Crystal record: Li2MnSnSe4 (I-4)

The starting structure is a calculated one, made by putting other elements into a structure from the Materials Project or the Crystallography Open Database and relaxing it with the learned potential PET-OMat.

Structure relaxed by r2SCAN in the program VASP. Also run on that structure: the hybrid HSE06 (VASP). Relaxed separately: PBEsol (VASP).

Computing times, on virtual CPUs of a shared Intel Xeon server
Method | k-points | One run
r2SCAN (VASP) | 4×4×2 | not given
r2SCAN (GPAW) | 4×4×2 | 11 min on 6 CPUs
PBEsol (VASP) | 4×4×2 | not given
HSE06 (VASP) | 2×2×1 | not given
HSE12s (VASP) | 2×2×1 | not given
PBEsol+DMFT (w2dynamics) | 6×6×6 | not given
One run is the wall time to compute the 16-atom cell from scratch, at fixed geometry with those k-points, plus any analysis of its bands, orbitals and charges, which differs between methods. DMFT's k-points and times are for primitive cells, which can have fewer atoms, and one run covers its bands and all the iterations of its loop.

The formation energy's elemental references include antiferromagnetic fcc Mn. Bulk Li2MnSnSe4 was computed with one antiparallel order, which can lower its symmetry. At its relaxed geometry under PBEsol, the parallel order ends about 20 meV per magnetic atom higher, and no other order was tried.

data_Li2MnSnSe4
_symmetry_space_group_name_H-M 'I-4'
_symmetry_Int_Tables_number 82
_cell_length_a 5.954
_cell_length_b 5.954
_cell_length_c 11.513
_cell_angle_alpha 90
_cell_angle_beta 90
_cell_angle_gamma 90
loop_
_atom_site_label
_atom_site_fract_x
_atom_site_fract_y
_atom_site_fract_z
Li1 0 0 0
Li2 0 0.5 0.25
Mn1 0 0 0.5
Se1 0.2531 0.248 0.1227
Sn1 0.5 0 0.25

Property | Method and value
Band gap (eV) | r2SCAN gives 1.87, HSE06 gives 2.58, PBEsol gives 1.09
Formation energy (eV/atom) | r2SCAN gives −0.986, PBEsol gives −0.689
Volume per atom (Å³) | r2SCAN gives 25.51, PBEsol gives 24.80
Harmonic-mean electron mass (m_e) | r2SCAN gives 0.668, PBEsol gives 0.887
Harmonic-mean hole mass (m_e) | PBEsol gives 1.47

In r2SCAN the gap is nearly direct; the valence edge is mainly Se p and Mn d; the conduction edge is mainly Se p and Sn s. r2SCAN-L in the program VASP has no result, as it failed a test of convergence. Dynamical mean-field theory (PBEsol+DMFT in w2dynamics; U = 6 eV and J = 0.76 eV on Mn d; a static U of 3 eV on Se p) describes the paramagnet at 600 K. Such results depend on U and J, and a gap is typically 0.6 eV off. The paramagnet is an insulator, whose states are 24% Mn d just below the gap and 2% just above. It has a gap of about 2.0 eV and unscreened d moments of up to 4.8 μB.

At 0 K, the machine-learned potential PET-OMat-S finds no imaginary vibration in a supercell of 64 atoms.